Relaxed structures from a DFT study of interstitial Cu in MgAl2O4 (Fd-3m)

They can include metastable forms and reference structures, such as a clean host or a free molecule. Learned potentials proposed many of the starting structures, and made any amorphous part.

A periodic cell (Al52CuMg26O104, charge +1), relaxed in r2SCAN:
183
Lattice="12.1271 4.0424 0 4.0424 0 12.1271 0 -12.1271 4.0424" pbc="T T T"
Mg 9.093 1.015 1.017
O 1.911 -2.127 1.917
O 10.004 -2.132 1.92
O 4.155 0.111 1.897
O 12.244 0.117 1.928
Al 2.021 -4.036 2.029
Al 8.092 -2.012 2.02
Al 6.073 0.002 2.006
Al 12.125 2.029 2.024
O 3.928 -4.153 2.129
O 6.183 -1.898 2.12
O 7.98 -0.1 2.128
O 10.213 2.131 2.131
Mg 7.073 -5.067 3.013
Mg 3.027 -0.992 3.018
Mg 11.114 -1.003 3.033
O 6.174 -8.218 3.921
O 12.017 -5.956 3.936
O 10.219 -4.156 3.94
O 7.987 -1.893 3.925
O 6.18 -0.09 3.919
O 12.008 2.14 3.931
Al 8.081 -8.101 4.03
Al 10.096 -6.076 4.028
Al 2.033 -6.048 4.043
O 3.933 -5.938 3.957
O 2.147 -4.144 3.957
Al 4.076 -4.006 3.994
Al 12.124 -4.048 4.036
Al 6.084 -1.996 4.019
Al 8.084 0.012 4.034
Al 10.099 2.029 4.042
O 4.151 -10.223 4.141
O 9.989 -7.99 4.139
O 8.18 -6.188 4.139
O 5.987 -3.908 4.114
O 4.175 -2.093 4.115
O 1.921 -7.954 4.164
O 12.255 -2.118 4.161
O 1.899 0.108 4.152
O 9.996 0.119 4.153
O 8.191 1.922 4.153
Mg 1.007 -11.13 5.046
Mg 5.063 -7.095 5.032
Mg 9.088 -3.027 5.039
Mg 5.055 1.01 5.044
Mg 13.124 1.026 5.041
O 5.953 -10.218 5.942
O 8.177 -7.987 5.941
O 9.966 -6.201 5.926
O 12.235 -3.931 5.948
O 4.238 -3.843 5.865
O 5.989 -2.095 5.928
Al 4.046 -10.12 6.049
Al 2.029 -8.117 6.031
O 1.921 -6.162 6.05
Al 8.066 -6.08 6.045
Al 6.109 -4.007 6.021
Al 4.077 -1.972 6.026
Al 12.094 -2.006 6.024
O 8.193 0.121 5.951
O 9.989 1.918 5.958
Al 10.093 -8.101 6.053
Al 10.092 0.011 6.056
Al 14.142 4.037 6.061
O 2.124 -10.004 6.174
O 3.936 -8.205 6.164
O 12.008 -8.189 6.173
O 6.144 -5.939 6.16
O 7.984 -4.16 6.164
O 2.149 -1.932 6.166
O 10.206 -1.911 6.174
O 3.928 -0.098 6.166
O 12.007 -0.099 6.165
Mg 3.179 -4.906 6.881
Mg 11.071 -5.107 7.008
Mg 7.064 -9.099 7.07
Mg 7.081 -0.994 7.077
O 2.139 -8.175 7.943
O 6.152 -4.15 7.949
O 12.041 -1.891 7.929
O 3.921 -9.999 7.973
O 10.204 -8.189 7.969
O 7.959 -5.958 7.958
O 3.94 -1.928 7.952
O 10.21 -0.118 7.978
Al 2.008 -10.121 8.093
Al 4.063 -8.117 8.075
Al 12.111 -8.087 8.083
Al 6.057 -6.047 8.064
Al 8.074 -4.053 8.08
Al 10.077 -2.028 8.088
Al 4.038 0.007 8.08
Al 12.099 0.026 8.074
Al 14.171 2.016 8.067
O 5.932 -7.945 8.171
O 4.016 -6.151 8.179
O 12.214 -6.172 8.199
O 9.991 -3.956 8.188
O 8.184 -2.143 8.19
O 14.064 -0.024 8.178
O 5.942 0.113 8.187
O 12.27 1.891 8.173
Mg 13.997 -2.189 8.406
Cu 12.351 -3.718 8.661
Mg 9.074 -7.082 9.09
Mg 5.061 -3.025 9.098
Mg 9.079 1.012 9.09
O 4.151 -7.959 9.982
O 12.229 -7.995 9.999
O 5.936 -6.154 9.965
O 14.018 -6.184 9.998
O 8.173 -3.945 9.991
O 9.987 -2.155 9.992
O 4.145 0.106 9.988
O 12.254 0.106 9.98
O 14.06 1.891 9.966
Al 8.074 -10.099 10.104
Al 6.056 -8.082 10.103
Al 8.076 -2.025 10.107
Al 6.058 0 10.101
Al 12.129 2.013 10.1
O 6.16 -9.987 10.203
O 7.953 -8.19 10.212
Al 12.098 -6.111 10.167
Al 4.071 -6.048 10.169
O 10.172 -5.994 10.247
O 3.952 -4.135 10.239
Al 10.06 -4.076 10.167
O 6.171 -1.91 10.216
O 7.97 -0.116 10.204
Al 14.166 0.024 10.166
O 10.221 2.114 10.199
O 14.295 -1.878 10.253
O 11.934 -4.255 10.363
Mg 3.003 -9.073 11.096
Mg 11.108 -9.1 11.129
Mg 7.065 -5.06 11.128
Mg 11.139 -1.041 11.095
Mg 15.164 3.023 11.112
O 7.955 -9.998 12.012
O 6.156 -8.189 12.01
O 14.26 -8.209 12.01
O 3.947 -5.949 12.045
O 7.972 -1.913 12.012
O 6.173 -0.111 12.011
O 14.267 -0.103 12.043
O 12.024 2.115 12.002
Al 6.045 -10.102 12.118
Al 8.067 -8.092 12.132
O 11.988 -6.004 12.076
O 10.171 -4.18 12.072
Al 6.064 -2.019 12.13
Al 14.139 -2.037 12.133
Al 8.089 -0.005 12.114
Al 10.11 2.003 12.113
O 4.135 -10.208 12.227
O 9.974 -7.997 12.248
Al 10.082 -6.086 12.155
Al 12.114 -4.062 12.176
Al 4.05 -4.035 12.153
O 5.956 -3.931 12.249
O 4.154 -2.127 12.246
O 10.004 0.099 12.218
O 8.169 -6.189 12.252
O 14.037 -3.939 12.258
O 12.237 -2.139 12.253
Mg 5.058 -7.078 13.158
Mg 13.152 -7.095 13.152
Mg 9.085 -3.014 13.152
O 5.942 -10.216 14.033
O 8.176 -7.987 14.048
Al 4.037 -10.107 14.143
Al 10.095 -8.104 14.147
O 9.974 -6.198 14.06
O 12.242 -3.93 14.059
O 12.019 -8.218 14.248
Al 8.076 -6.075 14.157
Al 14.151 -4.042 14.154
O 3.938 -8.195 14.272
O 14.26 -5.956 14.262
O 6.171 -5.948 14.275
Mg 7.061 -9.106 15.16

A periodic cell (Al52CuMg26O104, charge +3, atomic moments summing to 1.9 μB), relaxed in r2SCAN:
183
Lattice="12.1271 4.0424 0 4.0424 0 12.1271 0 -12.1271 4.0424" pbc="T T T"
Al 6.066 2.02 0.008
Mg 9.093 0.998 0.998
O 1.922 -2.126 1.942
O 9.993 -2.133 1.898
O 4.15 0.113 1.911
O 12.236 0.101 1.941
Al 2.036 -4.051 2.044
Al 8.08 -2.033 2.014
Al 6.063 -0.013 2.018
Al 12.141 2.01 2.034
O 6.171 -1.927 2.124
O 7.978 -0.122 2.125
O 10.231 2.098 2.106
O 3.945 -4.159 2.154
Mg 7.078 -5.039 3.037
Mg 3.05 -1.009 3.047
Mg 11.118 -1.036 3.04
O 6.183 -8.19 3.945
O 12.025 -5.951 3.927
O 10.221 -4.156 3.931
O 7.978 -1.934 3.929
O 6.189 -0.121 3.933
O 12.045 2.103 3.927
Al 8.091 -8.088 4.042
Al 10.12 -6.057 4.032
O 3.946 -5.955 3.966
O 2.147 -4.162 3.953
Al 12.138 -4.037 4.044
Al 6.073 -2.03 4.04
Al 8.094 -0.028 4.027
Al 10.142 1.965 4.015
O 9.998 -7.966 4.149
Al 2.022 -6.065 4.064
Al 4.047 -4.046 4.062
O 1.922 0.125 4.144
O 4.15 -10.211 4.155
O 1.919 -7.97 4.166
O 8.199 -6.169 4.151
O 5.963 -3.942 4.179
O 4.168 -2.139 4.158
O 12.24 -2.133 4.169
O 9.999 0.087 4.159
O 8.211 1.919 4.169
Mg 1.029 -11.103 5.047
Mg 5.08 1.014 5.038
Mg 5.07 -7.073 5.068
Mg 9.102 -3.043 5.052
Mg 13.14 0.986 5.056
O 9.995 1.915 5.949
O 5.957 -10.223 5.957
Al 10.144 -8.118 6.019
O 8.206 -7.966 5.982
O 1.914 -6.177 5.975
O 9.994 -6.179 5.981
Al 8.106 -6.075 6.02
O 4.166 -3.926 5.994
O 12.244 -3.934 5.964
O 5.957 -2.14 5.983
Al 4.023 -1.992 6.025
O 8.207 0.073 5.952
Al 4.053 -10.101 6.068
O 12.051 -8.206 6.147
Al 2.029 -8.08 6.069
Al 6.059 -4.031 6.067
Al 12.133 -2.032 6.074
O 2.107 -1.89 6.144
O 3.933 -0.077 6.142
Al 10.122 -0.022 6.068
Al 8.112 1.924 6.054
O 2.143 -9.986 6.182
O 3.95 -8.18 6.193
O 6.205 -5.947 6.217
O 7.978 -4.173 6.215
O 10.211 -1.932 6.195
O 12.016 -0.121 6.193
Mg 7.074 -9.114 7.074
Mg 3.029 -5.063 7.085
Mg 11.13 -5.04 7.073
Mg 7.088 -1.022 7.084
O 10.305 -8.288 7.893
O 3.86 -1.822 7.897
O 3.954 -9.983 7.984
O 2.148 -8.188 7.993
O 12.013 -1.916 7.998
O 10.207 -0.12 7.988
Al 2.04 -10.101 8.075
Al 4.049 -8.092 8.086
Al 12.177 -8.113 8.053
Al 6.05 -6.086 8.061
O 7.983 -5.951 8.126
O 6.18 -4.152 8.093
Al 8.114 -4.021 8.061
Al 10.12 -2.018 8.092
Al 4.019 0.049 8.051
Al 12.131 -0.001 8.095
Al 14.11 2.057 8.056
O 5.978 -7.963 8.227
O 4.184 -6.161 8.241
O 12.221 -6.177 8.205
O 9.988 -3.943 8.231
O 8.188 -2.155 8.244
O 5.959 0.103 8.19
O 14.064 0.128 8.203
O 12.232 1.911 8.2
Mg 9.259 -7.221 8.893
Mg 4.909 -2.892 8.917
Mg 13.138 -3.037 9.1
Mg 9.104 1.02 9.101
O 12.217 -7.957 9.978
O 4.186 -7.947 10.019
O 14.066 -6.161 9.985
O 6.052 -6.127 10.035
O 8.154 -4.021 10.036
O 9.973 -2.148 10.024
O 4.16 0.103 9.974
O 12.239 0.117 9.999
O 14.063 1.92 9.983
Al 2.028 -12.12 10.087
Al 6.052 -8.116 10.125
Al 3.984 -6.077 10.13
Al 12.216 -6.075 10.093
Al 10.139 -4.015 10.128
Al 8.102 -1.953 10.133
Al 6.047 0.017 10.099
Al 14.139 0.026 10.1
Al 12.131 2.027 10.112
O 6.235 -9.978 10.198
O 7.994 -7.98 10.229
O 10.011 -5.959 10.23
O 11.999 -4.197 10.197
O 4.085 -4.146 10.215
O 6.169 -2.055 10.21
O 14.264 -1.883 10.2
O 7.948 -0.106 10.2
O 10.214 2.137 10.225
Cu 7.98 -5.95 10.375
Mg 6.219 -4.19 10.473
Mg 3.045 -9.089 11.12
Mg 11.128 -9.099 11.117
Mg 11.118 -0.998 11.123
Mg 15.167 3.043 11.124
O 8.006 -9.983 11.976
O 6.202 -8.201 12.013
O 14.233 -8.155 11.989
O 12.005 -5.972 11.973
O 3.931 -5.947 12.012
O 10.226 -4.169 12.014
O 7.966 -1.902 12.012
O 6.162 -0.121 11.99
O 14.278 -0.098 11.989
O 12.023 2.136 12.019
Al 6.075 -10.108 12.132
Al 12.135 -4.041 12.13
Al 14.142 -2.018 12.13
Al 8.083 0.016 12.138
O 4.177 -10.199 12.223
Al 8.108 -8.125 12.189
O 8.228 -6.201 12.237
Al 10.153 -6.075 12.189
Al 4.018 -4.032 12.203
O 14.035 -3.931 12.214
O 12.24 -2.137 12.216
Al 6.056 -1.989 12.203
O 9.987 0.111 12.23
O 10.01 -7.981 12.254
O 5.935 -3.907 12.298
O 4.152 -2.126 12.253
Mg 5.081 -7.053 13.13
Mg 13.135 -7.066 13.141
Mg 9.077 -3.05 13.126
O 5.969 -10.209 14.028
O 8.197 -7.96 14.05
O 12.243 -3.948 14.022
Al 4.051 -10.092 14.146
O 9.99 -6.17 14.05
Al 14.161 -4.041 14.142
O 3.945 -8.184 14.25
Al 10.12 -8.091 14.171
Al 8.073 -6.045 14.206
O 14.27 -5.95 14.246
O 12.022 -8.189 14.262
O 6.188 -5.957 14.28
Mg 7.069 -9.086 15.175

A periodic cell (Al52CuMg26O104, charge -1), relaxed in r2SCAN:
183
Lattice="12.1271 4.0424 0 4.0424 0 12.1271 0 -12.1271 4.0424" pbc="T T T"
Mg 9.092 1.015 1.014
O 1.862 -2.102 1.947
O 10.002 -2.121 1.93
O 4.173 0.109 1.902
O 12.219 0.131 1.936
Al 2.026 -4.011 2.016
Al 8.091 -2.027 2.009
Al 6.082 -0.017 1.995
Al 12.1 2.044 2.041
O 3.953 -4.123 2.082
O 6.182 -1.921 2.116
O 7.983 -0.117 2.127
O 10.193 2.166 2.127
Mg 7.067 -5.05 3.018
Mg 3.051 -1.007 3.007
Mg 11.121 -1.003 3.046
O 3.972 -5.946 3.85
O 6.17 -8.219 3.939
O 12.007 -5.945 3.934
O 2.153 -4.146 3.89
O 10.223 -4.137 3.939
O 7.98 -1.913 3.93
O 6.183 -0.12 3.922
O 11.991 2.168 3.93
Al 8.081 -8.082 4.043
Al 2.069 -6.089 3.955
Al 4.049 -4.038 4.013
Al 12.141 -4.039 4.044
Al 6.065 -2.026 4.025
Al 8.083 0.003 4.03
Al 10.081 2.073 4.019
O 4.176 -10.239 4.134
O 1.917 -8.024 4.079
Al 10.1 -6.041 4.06
O 5.954 -3.928 4.143
O 4.159 -2.126 4.138
O 12.281 -2.126 4.114
O 1.917 0.1 4.123
O 9.986 0.157 4.109
O 8.172 1.921 4.144
O 9.992 -7.944 4.162
O 8.183 -6.16 4.153
Mg 5.026 -7.073 5.012
Mg 5.07 1.009 5.033
Mg 13.192 1.075 4.986
Mg 0.989 -11.091 5.06
Mg 9.091 -3.037 5.053
O 2.08 -6.231 5.763
O 5.98 -10.24 5.939
O 8.186 -7.967 5.941
O 4.117 -3.937 5.94
O 12.274 -3.911 5.936
O 5.957 -2.139 5.942
O 9.985 1.964 5.917
Al 4.067 -10.125 6.046
Al 2.066 -8.104 5.998
O 9.985 -6.134 5.967
Al 12.282 -1.973 6.019
Al 2.049 0.005 6.038
O 8.217 0.111 5.951
Al 10.175 0.09 5.976
O 2.156 -10.014 6.141
O 3.973 -8.238 6.134
Al 10.099 -8.041 6.066
Al 8.053 -6.064 6.061
O 6.124 -5.949 6.129
Al 6.023 -4.054 6.051
Al 4.05 -2.022 6.057
O 10.267 -1.843 6.088
O 12.04 -0.012 6.07
O 11.999 -8.168 6.172
O 7.957 -4.151 6.198
O 2.158 -1.881 6.166
O 3.961 -0.101 6.155
Mg 7.064 -9.083 7.058
Mg 2.89 -5.071 7.081
Mg 11.104 -4.967 7.147
Mg 7.052 -1.01 7.064
O 12.826 -1.648 7.705
O 3.953 -10.03 7.947
O 2.187 -8.244 7.912
O 7.819 -6.055 7.942
Al 9.939 -1.797 7.874
O 10.27 -0.01 7.895
O 10.199 -8.156 7.968
Al 5.979 -6.092 8.049
O 6.105 -4.168 7.953
O 3.987 -1.85 7.967
Al 12.283 0.04 8.04
Al 2.035 -10.123 8.056
Al 4.045 -8.122 8.059
Al 12.122 -8.058 8.079
Al 7.981 -4.14 8.125
Al 4.07 0.029 8.065
Al 14.206 2.094 8.111
O 5.91 -8.005 8.181
O 4.093 -6.191 8.186
O 12.253 -6.169 8.194
O 8.18 -2.161 8.233
O 5.973 0.129 8.188
O 12.29 1.948 8.19
O 14.213 0.288 8.253
O 9.727 -4.478 8.432
Mg 13.404 -2.959 9.016
Mg 9.091 -6.997 9.066
Mg 5.027 -3.03 9.094
Mg 9.101 1.017 9.092
Cu 11.174 -3.038 9.151
O 4.124 -7.99 9.988
O 12.262 -7.976 9.986
O 5.906 -6.205 9.981
O 14.088 -6.206 9.967
O 4.15 0.136 9.985
O 12.281 0.131 9.975
O 14.054 1.982 10.047
Al 8.084 -10.089 10.092
Al 6.048 -8.094 10.091
Al 4.042 -6.06 10.124
Al 12.169 -6.067 10.117
O 7.907 -4.01 10.064
Al 6.054 0.017 10.106
Al 14.19 0.056 10.127
Al 12.152 2.022 10.107
O 6.176 -9.995 10.208
O 7.971 -8.179 10.198
Al 7.984 -2.067 10.208
O 6.114 -1.882 10.229
O 7.977 -0.135 10.213
O 10.232 2.106 10.217
O 10.233 -6.062 10.342
Al 9.704 -4.267 10.324
O 12.256 -4.21 10.268
O 3.966 -4.134 10.265
O 14.317 -1.864 10.266
O 9.712 -2.393 10.61
Mg 11.116 -1.093 11.024
Mg 3.008 -9.101 11.116
Mg 11.143 -9.097 11.1
Mg 15.176 3.084 11.145
Mg 6.914 -5.154 11.227
O 7.978 -9.996 12.005
O 6.174 -8.188 12.006
O 14.295 -8.163 12.007
O 12.091 -6.001 12.045
O 3.958 -5.945 12.048
O 6.134 -0.059 12.003
O 14.27 -0.095 12.043
O 12.027 2.131 12.02
Al 6.067 -10.095 12.12
Al 8.094 -8.093 12.115
O 10.24 -4.312 12.12
Al 12.165 -4.069 12.13
Al 14.154 -2.015 12.147
O 7.819 -1.872 12.128
Al 8.077 -0.007 12.129
Al 10.129 1.988 12.122
O 4.163 -10.197 12.23
O 8.213 -6.199 12.233
Al 10.193 -6.167 12.2
Al 4.03 -4.032 12.162
O 12.251 -2.146 12.242
Al 5.994 -1.977 12.166
O 10.015 0.082 12.212
O 10.011 -8.037 12.268
O 5.911 -3.9 12.273
O 14.084 -3.925 12.277
O 4.12 -2.105 12.268
Mg 9.128 -2.988 13.028
Mg 5.043 -7.104 13.153
Mg 13.178 -7.101 13.175
O 5.959 -10.208 14.02
O 8.196 -7.993 14.027
O 12.253 -3.937 14.048
O 10.018 -6.232 14.064
Al 8.112 -6.051 14.113
Al 4.043 -10.097 14.151
Al 10.103 -8.126 14.173
O 6.191 -5.943 14.202
Al 14.156 -4.034 14.159
O 3.93 -8.199 14.27
O 12.02 -8.2 14.27
O 14.264 -5.945 14.274
Mg 7.1 -9.132 15.139

A periodic cell (Al52CuMg26O104, atomic moments summing to 0.7 μB), relaxed in r2SCAN:
183
Lattice="12.1271 4.0424 0 4.0424 0 12.1271 0 -12.1271 4.0424" pbc="T T T"
Mg 9.075 1.028 1.027
O 1.877 -2.109 1.939
O 9.989 -2.109 1.95
O 4.164 0.096 1.889
O 12.22 0.131 1.949
Al 2.005 -4.022 2.028
Al 8.08 -2.018 2.024
Al 6.069 -0.008 2.002
O 3.922 -4.135 2.102
O 6.171 -1.914 2.121
O 7.971 -0.112 2.141
Al 12.097 2.038 2.052
O 10.184 2.147 2.156
Mg 7.066 -5.044 3.02
Mg 3.034 -1.004 3.013
Mg 11.119 -1.005 3.064
O 6.165 -8.201 3.907
O 11.986 -5.951 3.946
O 3.943 -5.95 3.881
O 2.122 -4.153 3.916
O 7.96 -1.919 3.942
O 6.171 -0.121 3.931
Al 8.068 -8.082 4.037
Al 2.035 -6.08 4.006
O 10.196 -4.143 3.958
Al 4.021 -4.04 4.019
Al 6.044 -2.028 4.03
O 11.988 2.144 3.956
O 4.165 -10.227 4.125
O 1.909 -8.004 4.11
Al 10.081 -6.053 4.061
Al 12.119 -4.044 4.058
O 5.924 -3.936 4.13
O 4.133 -2.13 4.136
Al 8.078 -0.009 4.051
O 1.896 0.088 4.127
Al 10.085 2.033 4.058
O 9.972 -7.959 4.17
O 8.167 -6.169 4.154
O 12.245 -2.136 4.164
O 9.988 0.112 4.172
O 8.178 1.906 4.17
Mg 5.035 -7.079 5.006
Mg 5.056 0.999 5.05
Mg 13.139 1.019 5.04
Mg 0.973 -11.111 5.063
Mg 9.069 -3.037 5.079
O 5.972 -10.235 5.929
O 2.003 -6.214 5.857
O 4.104 -3.937 5.932
O 5.915 -2.145 5.934
Al 4.063 -10.132 6.031
Al 2.059 -8.12 6.004
O 8.165 -7.973 5.953
O 9.958 -6.155 5.976
Al 5.995 -4.061 6.031
O 12.261 -3.942 5.956
Al 2.026 -0.006 6.044
O 8.194 0.1 5.973
O 9.988 1.912 5.972
O 2.158 -10.036 6.13
O 3.978 -8.236 6.124
Al 10.076 -8.067 6.081
Al 8.038 -6.067 6.061
Al 4.018 -2.022 6.053
Al 12.213 -2.032 6.086
Al 10.132 0.008 6.064
O 11.981 -8.18 6.189
O 6.117 -5.971 6.157
O 7.887 -4.157 6.157
O 2.12 -1.898 6.167
O 10.228 -1.923 6.213
O 3.935 -0.113 6.163
O 12.026 -0.106 6.169
Mg 6.967 -0.966 7.031
Mg 7.065 -9.111 7.07
Mg 2.971 -5.057 7.072
Mg 11.085 -5.016 7.103
O 3.971 -10.046 7.934
O 2.218 -8.293 7.873
O 12.596 -1.835 7.898
Al 2.047 -10.154 8.043
O 10.188 -8.179 7.994
Al 4.077 -8.143 8.037
O 7.874 -5.981 7.971
O 6.06 -4.179 7.952
Al 9.799 -1.965 8.03
O 3.935 -1.871 7.967
O 10.232 -0.148 7.989
Al 12.106 -8.071 8.091
Al 5.991 -6.091 8.062
Al 7.913 -4.074 8.063
Al 4.023 0.025 8.079
Al 12.214 -0.02 8.093
Al 14.16 2.056 8.096
O 5.932 -8 8.196
O 4.086 -6.202 8.204
O 12.248 -6.164 8.183
O 9.736 -4.023 8.155
O 8 -2.126 8.187
O 5.919 0.14 8.203
O 14.133 0.204 8.233
O 12.247 1.907 8.193
Mg 9.067 -7.044 9.091
Mg 13.709 -3.055 9.115
Mg 5.01 -3.01 9.089
Cu 11.513 -3.005 9.063
Mg 9.084 0.999 9.096
O 4.096 -7.974 9.986
O 12.234 -7.953 9.993
O 5.923 -6.196 9.99
O 14.104 -6.224 9.96
O 7.986 -3.941 10.006
O 4.115 0.139 10.001
O 12.264 0.113 9.999
O 14.036 1.955 10.022
Al 8.077 -10.107 10.117
Al 6.041 -8.098 10.106
Al 12.19 -6.036 10.09
Al 9.799 -4.08 10.144
O 9.74 -2.09 10.079
Al 7.917 -1.997 10.134
Al 6.009 0.038 10.122
Al 14.181 0.056 10.143
Al 12.127 2.024 10.099
O 6.159 -9.997 10.223
O 7.962 -8.191 10.212
Al 4.074 -6.026 10.156
O 10.225 -5.902 10.195
O 6.073 -1.874 10.241
O 7.903 -0.085 10.209
O 10.215 2.127 10.194
O 12.469 -4.195 10.266
O 3.969 -4.114 10.266
O 14.344 -1.817 10.316
Mg 2.996 -9.103 11.131
Mg 11.132 -9.094 11.113
Mg 11.102 -1.046 11.071
Mg 15.147 3.063 11.144
Mg 6.963 -5.086 11.176
O 7.963 -9.992 12.023
O 6.161 -8.185 12.011
O 14.248 -8.176 12.008
O 12.025 -5.943 12.011
O 10.226 -4.13 11.966
O 7.894 -1.9 12.04
O 6.139 -0.082 12.029
O 12.011 2.135 12.008
Al 6.043 -10.091 12.137
Al 8.085 -8.079 12.114
Al 10.134 -6.061 12.117
O 3.971 -5.921 12.069
Al 12.189 -4.022 12.108
O 14.27 -0.069 12.064
Al 8.068 0.001 12.117
Al 10.111 2.007 12.106
O 4.131 -10.196 12.244
O 9.999 -7.965 12.214
O 8.201 -6.16 12.211
Al 4.033 -4.011 12.171
O 12.254 -2.116 12.239
Al 6.008 -1.985 12.166
Al 14.174 -1.985 12.183
O 9.996 0.091 12.209
O 5.923 -3.897 12.269
O 14.103 -3.899 12.304
O 4.118 -2.099 12.278
Mg 13.133 -7.064 13.144
Mg 9.086 -3.009 13.11
Mg 5.043 -7.094 13.164
O 5.923 -10.191 14.041
O 8.196 -7.967 14.015
O 10 -6.163 14.012
O 12.231 -3.924 14.029
Al 10.105 -8.084 14.131
Al 8.089 -6.048 14.122
Al 4.012 -10.089 14.16
O 12.009 -8.189 14.249
O 6.174 -5.945 14.236
Al 14.144 -4.026 14.178
O 3.919 -8.188 14.289
O 14.234 -5.939 14.276
Mg 7.089 -9.107 15.136

A periodic cell (Al52CuMg26O104, charge +2, atomic moments summing to 1 μB), relaxed in r2SCAN:
183
Lattice="12.1271 4.0424 0 4.0424 0 12.1271 0 -12.1271 4.0424" pbc="T T T"
Al 6.063 2.02 0
Mg 9.088 1.002 1
O 1.915 -2.125 1.931
O 9.993 -2.118 1.902
O 4.144 0.111 1.899
O 12.232 0.107 1.932
Al 2.034 -4.048 2.029
Al 8.08 -2.021 2.015
Al 6.058 -0.008 2.013
Al 12.13 2.017 2.029
O 3.944 -4.151 2.146
O 6.168 -1.92 2.122
O 7.971 -0.112 2.128
O 10.22 2.11 2.108
Mg 7.082 -5.035 3.038
Mg 3.043 -1.006 3.036
Mg 11.111 -1.018 3.04
O 6.178 -8.193 3.943
O 12.019 -5.946 3.925
O 2.142 -4.154 3.941
O 10.216 -4.147 3.931
O 7.972 -1.916 3.933
O 6.176 -0.112 3.93
O 12.03 2.114 3.921
Al 8.083 -8.082 4.045
Al 2.02 -6.059 4.047
Al 10.109 -6.051 4.038
O 3.942 -5.946 3.951
Al 12.13 -4.03 4.037
Al 6.068 -2.021 4.038
Al 8.082 -0.005 4.036
Al 10.125 1.988 4.017
O 4.145 -10.218 4.141
O 9.992 -7.961 4.148
Al 4.045 -4.04 4.051
O 4.162 -2.131 4.149
O 1.916 0.122 4.132
O 1.911 -7.966 4.151
O 8.193 -6.164 4.16
O 5.96 -3.931 4.173
O 12.235 -2.124 4.157
O 9.99 0.103 4.158
O 8.199 1.931 4.16
Mg 1.017 -11.108 5.039
Mg 5.066 1.029 5.034
Mg 13.132 0.997 5.045
Mg 5.061 -7.069 5.058
Mg 9.092 -3.036 5.053
O 5.949 -10.221 5.948
O 12.235 -3.924 5.95
O 9.99 1.931 5.945
Al 10.128 -8.105 6.028
O 8.198 -7.966 5.971
O 1.904 -6.171 5.955
O 9.989 -6.173 5.974
O 4.158 -3.915 5.982
O 5.95 -2.13 5.98
Al 4.016 -1.983 6.018
O 8.196 0.108 5.954
Al 4.04 -10.103 6.054
O 12.037 -8.203 6.145
Al 2.019 -8.079 6.054
Al 8.093 -6.071 6.05
Al 6.055 -4.026 6.065
Al 12.124 -2.021 6.061
O 2.103 -1.886 6.138
O 3.921 -0.069 6.137
Al 10.105 -0.002 6.067
Al 8.101 1.996 6.052
O 2.132 -9.988 6.162
O 3.937 -8.187 6.169
O 6.183 -5.938 6.206
O 7.967 -4.16 6.211
O 10.203 -1.917 6.187
O 12.008 -0.108 6.182
Mg 7.065 -9.103 7.067
Mg 3.014 -5.053 7.062
Mg 11.128 -5.039 7.065
Mg 7.09 -1.01 7.078
O 10.275 -8.258 7.906
O 3.853 -1.817 7.89
O 3.934 -9.987 7.966
O 2.128 -8.191 7.967
O 12.011 -1.908 7.983
O 10.203 -0.113 7.984
Al 4.012 0.055 8.046
Al 14.104 2.061 8.05
Al 2.018 -10.101 8.067
Al 4.026 -8.093 8.069
Al 12.162 -8.101 8.052
Al 6.02 -6.09 8.056
O 7.97 -5.957 8.082
O 6.165 -4.148 8.091
Al 8.11 -4.035 8.066
Al 10.114 -2.017 8.087
Al 12.125 0.004 8.087
O 5.951 -7.971 8.207
O 4.136 -6.175 8.192
O 12.226 -6.177 8.179
O 9.991 -3.941 8.218
O 8.186 -2.156 8.231
O 5.948 0.105 8.185
O 14.056 0.134 8.191
O 12.227 1.914 8.195
Mg 4.903 -2.883 8.913
Mg 9.262 -7.159 8.959
Mg 13.147 -3.023 9.086
Mg 9.094 1.021 9.098
O 4.144 -7.971 9.997
O 12.222 -7.968 9.969
O 14.037 -6.16 9.975
O 5.921 -6.139 9.985
O 8.165 -4.013 10.033
O 9.979 -2.15 10.013
O 4.152 0.103 9.972
O 12.239 0.119 9.992
O 14.057 1.925 9.977
Al 6.026 -8.1 10.113
Al 14.137 -8.066 10.079
Al 3.993 -6.084 10.104
Al 12.151 -6.067 10.088
Al 10.159 -4.036 10.118
Al 8.105 -1.982 10.125
Al 6.045 0.014 10.09
Al 14.144 0.029 10.091
Al 12.128 2.028 10.11
O 6.208 -9.971 10.2
O 7.986 -8.031 10.226
O 10.211 -5.968 10.204
O 12.031 -4.154 10.206
O 4.061 -4.128 10.203
O 6.163 -2.056 10.205
O 14.264 -1.873 10.195
O 7.944 -0.12 10.192
O 10.214 2.134 10.221
Mg 6.207 -4.214 10.447
Cu 7.902 -5.928 10.458
Mg 3.016 -9.096 11.113
Mg 11.129 -9.093 11.11
Mg 11.12 -1.003 11.114
Mg 15.157 3.046 11.121
O 7.992 -9.978 11.989
O 6.191 -8.187 12.009
O 14.228 -8.154 11.987
O 12.038 -5.952 12.003
O 3.922 -5.937 12.005
O 10.235 -4.164 12.008
O 7.963 -1.905 12.008
O 6.157 -0.123 11.982
O 14.271 -0.089 11.986
O 12.019 2.135 12.017
Al 6.068 -10.098 12.125
Al 12.145 -4.034 12.126
Al 14.143 -2.009 12.126
Al 8.081 0.009 12.126
O 4.164 -10.194 12.224
Al 8.109 -8.113 12.184
Al 10.175 -6.075 12.172
Al 4.011 -4.028 12.19
O 14.044 -3.917 12.225
O 4.144 -2.12 12.248
O 12.242 -2.123 12.223
Al 6.05 -1.993 12.188
O 9.987 0.108 12.223
O 10.021 -7.985 12.254
O 8.266 -6.195 12.259
O 5.927 -3.907 12.28
Mg 13.138 -7.064 13.148
Mg 5.07 -7.043 13.122
Mg 9.083 -3.051 13.116
O 5.96 -10.209 14.025
O 12.244 -3.93 14.029
Al 4.044 -10.088 14.145
O 8.202 -7.965 14.052
O 10.01 -6.173 14.057
Al 14.157 -4.03 14.143
O 3.942 -8.179 14.249
Al 10.12 -8.086 14.167
Al 8.089 -6.043 14.178
O 12.024 -8.191 14.266
O 6.189 -5.951 14.266
O 14.266 -5.943 14.252
Mg 7.067 -9.085 15.165
